Relaxed structures: VSnS4

In VSnS4, the spins of the V atoms were started parallel, alternating in sign from one plane of V to the next, or absent. The atoms, the lattice and the sizes of the moments relaxed in each state.

VSnS4 (P3m1), spins ferromagnetic, unstable to distortion according to a learned potential, relaxed in PBE+D3(BJ) (VASP):
{"group": "P3m1", "cell": {"a": 3.472, "c": 11.403}, "sites": [["S", "1a", 0, 0, 0.7583], ["S", "1b", "1/3", "2/3", 0.0101], ["S", "1b", "1/3", "2/3", 0.4872], ["S", "1c", "2/3", "1/3", 0.244], ["Sn", "1c", "2/3", "1/3", 0.6229], ["V", "1a", 0, 0, 0.1275]]}

VSnS4 (P3m1), spins alternating (0001) planes, relaxed in PBE+D3(BJ) (VASP):
{"group": "P3m1", "cell": {"a": 3.472, "c": 11.406}, "sites": [["S", "1a", 0, 0, 0.7582], ["S", "1b", "1/3", "2/3", 0.2441], ["S", "1c", "2/3", "1/3", 0.0102], ["S", "1c", "2/3", "1/3", 0.4871], ["Sn", "1b", "1/3", "2/3", 0.6228], ["V", "1a", 0, 0, 0.1276]]}

VSnS4 (started in P3m1), spins alternating (10-10) planes, relaxed in PBE+D3(BJ) (VASP):
{"group": "Cm", "cell": {"a": 6.038, "b": 3.451, "c": 11.436, "beta": 90.35}, "sites": [["S", "2a", 0.1664, 0.5, 0.758], ["S", "2a", 0.3255, 0, 0.2445], ["S", "2a", 0.4974, 0.5, 0.0098], ["S", "2a", 0.4982, 0.5, 0.4874], ["Sn", "2a", 0.3324, 0, 0.6229], ["V", "2a", 0.1802, 0.5, 0.1274]]}

VSnS4 (P3m1), no spin, relaxed in PBE+D3(BJ) (VASP):
{"group": "P3m1", "cell": {"a": 3.445, "c": 11.466}, "sites": [["S", "1a", 0, 0, 0.7585], ["S", "1b", "1/3", "2/3", 0.009], ["S", "1b", "1/3", "2/3", 0.4873], ["S", "1c", "2/3", "1/3", 0.2448], ["Sn", "1c", "2/3", "1/3", 0.6231], ["V", "1a", 0, 0, 0.1272]]}
